Relaxed structures: ScNbO4

In ScNbO4, every Sc atom was replaced by Al or Lu. Each began in the structure of ScNbO4, and the atoms and the lattice relaxed within its symmetry.

ScNbO4 (P-4m2), unstable to distortion according to a learned potential, relaxed in revPBE (VASP):
{"group": "P-4m2", "cell": {"a": 3.555, "c": 5.333}, "sites": [["Nb", "1a", 0, 0, 0], ["O", "2g", 0, 0.5, 0.1694], ["O", "2g", 0, 0.5, 0.6988], ["Sc", "1c", 0.5, 0.5, 0.5]]}

ScNbO4 (P-4m2), unstable to distortion according to a learned potential, relaxed in LAK (VASP):
{"group": "P-4m2", "cell": {"a": 3.548, "c": 5.254}, "sites": [["Nb", "1a", 0, 0, 0], ["O", "2g", 0, 0.5, 0.178], ["O", "2g", 0, 0.5, 0.7043], ["Sc", "1c", 0.5, 0.5, 0.5]]}

AlNbO4 (P-4m2), unstable to distortion according to a learned potential, relaxed in r2SCAN (our DFT code):
{"group": "P-4m2", "cell": {"a": 3.38, "c": 5.165}, "sites": [["Al", "1c", 0.5, 0.5, 0.5], ["Nb", "1a", 0, 0, 0], ["O", "2g", 0, 0.5, 0.1664], ["O", "2g", 0, 0.5, 0.6666]]}

AlNbO4 (P-4m2), unstable to distortion according to a learned potential, relaxed in revPBE (VASP):
{"group": "P-4m2", "cell": {"a": 3.438, "c": 5.282}, "sites": [["Al", "1c", 0.5, 0.5, 0.5], ["Nb", "1a", 0, 0, 0], ["O", "2g", 0, 0.5, 0.1662], ["O", "2g", 0, 0.5, 0.6646]]}

AlNbO4 (P-4m2), unstable to distortion according to a learned potential, relaxed in LAK (VASP):
{"group": "P-4m2", "cell": {"a": 3.421, "c": 5.246}, "sites": [["Al", "1c", 0.5, 0.5, 0.5], ["Nb", "1a", 0, 0, 0], ["O", "2g", 0, 0.5, 0.1683], ["O", "2g", 0, 0.5, 0.6633]]}

LuNbO4 (P-4m2), unstable to distortion according to a learned potential, relaxed in revPBE (VASP):
{"group": "P-4m2", "cell": {"a": 3.614, "c": 5.473}, "sites": [["Lu", "1c", 0.5, 0.5, 0.5], ["Nb", "1a", 0, 0, 0], ["O", "2g", 0, 0.5, 0.1677], ["O", "2g", 0, 0.5, 0.7161]]}

LuNbO4 (P-4m2), unstable to distortion according to a learned potential, relaxed in LAK (VASP):
{"group": "P-4m2", "cell": {"a": 3.609, "c": 5.369}, "sites": [["Lu", "1c", 0.5, 0.5, 0.5], ["Nb", "1a", 0, 0, 0], ["O", "2g", 0, 0.5, 0.1782], ["O", "2g", 0, 0.5, 0.7216]]}

LuNbO4 (P-4m2), held on the lattice of ScNbO4, relaxed in r2SCAN (our DFT code):
{"group": "P-4m2", "cell": {"a": 3.492, "c": 5.197}, "sites": [["Lu", "1c", 0.5, 0.5, 0.5], ["Nb", "1a", 0, 0, 0], ["O", "2g", 0, 0.5, 0.1851], ["O", "2g", 0, 0.5, 0.7289]]}

LuNbO4 (P-4m2), held on the lattice of ScNbO4, relaxed in revPBE (VASP):
{"group": "P-4m2", "cell": {"a": 3.555, "c": 5.334}, "sites": [["Lu", "1c", 0.5, 0.5, 0.5], ["Nb", "1a", 0, 0, 0], ["O", "2g", 0, 0.5, 0.1797], ["O", "2g", 0, 0.5, 0.7239]]}

LuNbO4 (P-4m2), held on the lattice of ScNbO4, relaxed in LAK (VASP):
{"group": "P-4m2", "cell": {"a": 3.548, "c": 5.255}, "sites": [["Lu", "1c", 0.5, 0.5, 0.5], ["Nb", "1a", 0, 0, 0], ["O", "2g", 0, 0.5, 0.1894], ["O", "2g", 0, 0.5, 0.7296]]}
